Relaxed structures: Pt2AgSn4

One point defect at a time was put into Pt2AgSn4: Pt-on-Sn antisite (6-fold site); Ag-on-Pt antisite; O interstitial. The perfect cell has 28 atoms. Its lattice was held, and the atoms relaxed.

Pt2AgSn4 (R-3m), relaxed in PBEsol:
{"group": "R-3m", "cell": {"a": 4.383, "c": 27.523}, "sites": [["Ag", "3a", 0, 0, 0], ["Pt", "6c", 0, 0, 0.0997], ["Sn", "6c", 0, 0, 0.201], ["Sn", "6c", 0, 0, 0.3872]]}

A neutral Pt-on-Sn antisite (6-fold site) in Pt2AgSn4 (R-3m), 28-atom cell, relaxed in PBEsol:
{"group": "R3m", "cell": {"a": 8.767, "c": 27.523}, "sites": [["Ag", "3a", 0, 0, 0.0002], ["Ag", "9b", 0.1825, 0.365, 0.3318], ["Pt", "3a", 0, 0, 0.0986], ["Pt", "3a", 0, 0, 0.5997], ["Pt", "3a", 0, 0, 0.9015], ["Pt", "9b", 0.0005, 0.5003, 0.0996], ["Pt", "9b", 0.0117, 0.5058, 0.9], ["Sn", "3a", 0, 0, 0.1987], ["Sn", "3a", 0, 0, 0.3858], ["Sn", "3a", 0, 0, 0.8014], ["Sn", "9b", 0.0012, 0.5006, 0.3882], ["Sn", "9b", 0.0076, 0.5038, 0.2048], ["Sn", "9b", 0.1674, 0.3349, 0.1324], ["Sn", "9b", 0.1677, 0.3354, 0.9478]]}

A neutral Ag-on-Pt antisite in Pt2AgSn4 (R-3m), 28-atom cell, relaxed in PBEsol:
{"group": "R3m", "cell": {"a": 8.767, "c": 27.523}, "sites": [["Ag", "3a", 0, 0, 0.402], ["Ag", "3a", 0, 0, 0.4998], ["Ag", "9b", 0.1692, 0.3383, 0.8334], ["Pt", "3a", 0, 0, 0.5998], ["Pt", "9b", 0.0012, 0.5006, 0.5994], ["Pt", "9b", 0.0012, 0.5006, 0.4001], ["Sn", "3a", 0, 0, 0.1125], ["Sn", "3a", 0, 0, 0.2974], ["Sn", "3a", 0, 0, 0.7006], ["Sn", "3a", 0, 0, 0.886], ["Sn", "9b", 0.0041, 0.5021, 0.7003], ["Sn", "9b", 0.1667, 0.3334, 0.632], ["Sn", "9b", 0.1673, 0.3346, 0.2202], ["Sn", "9b", 0.1712, 0.3425, 0.4485]]}

A neutral O interstitial in Pt2AgSn4 (R-3m), 28-atom cell, relaxed in PBEsol:
29
Lattice="4.3835 -7.5924 0 -4.3835 -7.5924 0 4.3835 2.5308 -9.1743" pbc="T T T"
Ag 6.54 -1.373 -9.171
Sn 4.427 -10.152 -7.706
Sn 2.264 -6.406 -7.706
Sn 6.677 -6.356 -7.654
Sn 4.381 -2.619 -7.489
Pt 2.248 -8.912 -6.454
Pt 0.066 -5.111 -6.442
Pt 4.447 -5.142 -6.416
Pt 2.23 -1.301 -6.416
Sn 2.262 -11.463 -5.521
Sn 4.418 -7.66 -5.518
Sn 0.047 -7.625 -5.521
Sn 2.223 -3.866 -5.528
Sn 2.2 -8.94 -3.669
Sn 0.019 -5.138 -3.612
Sn 4.376 -5.148 -3.645
Sn 2.189 -1.36 -3.645
Pt 2.176 -11.453 -2.757
Pt 0.012 -7.705 -2.757
Pt 4.36 -7.693 -2.734
Pt 2.188 -3.885 -2.728
Sn -2.116 -6.37 -1.585
Sn -0.032 -10.229 -1.532
Sn 2.216 -6.442 -1.468
Sn -0.012 -2.584 -1.468
O -0.844 -5.636 -0.11
Ag 2.095 -11.234 0
Ag 0.161 -7.884 0
Ag -4.234 -7.593 -0.012
